Relaxed structures: BAlAsSb

In BAlAsSb, every Sb atom was replaced by N or Bi. Each began in the structure of BAlAsSb, and the atoms and the lattice relaxed within its symmetry.

BAlAsN (P3m1), relaxed in PBEsol (VASP):
{"group": "P3m1", "cell": {"a": 3.245, "c": 5.422}, "sites": [["Al", "1a", 0, 0, 0.4434], ["As", "1a", 0, 0, 0.9017], ["B", "1c", "2/3", "1/3", 0.057], ["N", "1c", "2/3", "1/3", 0.3498]]}

BAlAsBi (P3m1), held on the lattice of BAlAsSb, relaxed in PBEsol (VASP):
{"group": "P3m1", "cell": {"a": 3.761, "c": 6.688}, "sites": [["Al", "1a", 0, 0, 0.544], ["As", "1a", 0, 0, 0.9018], ["B", "1c", "2/3", "1/3", 0.9781], ["Bi", "1c", "2/3", "1/3", 0.3281]]}
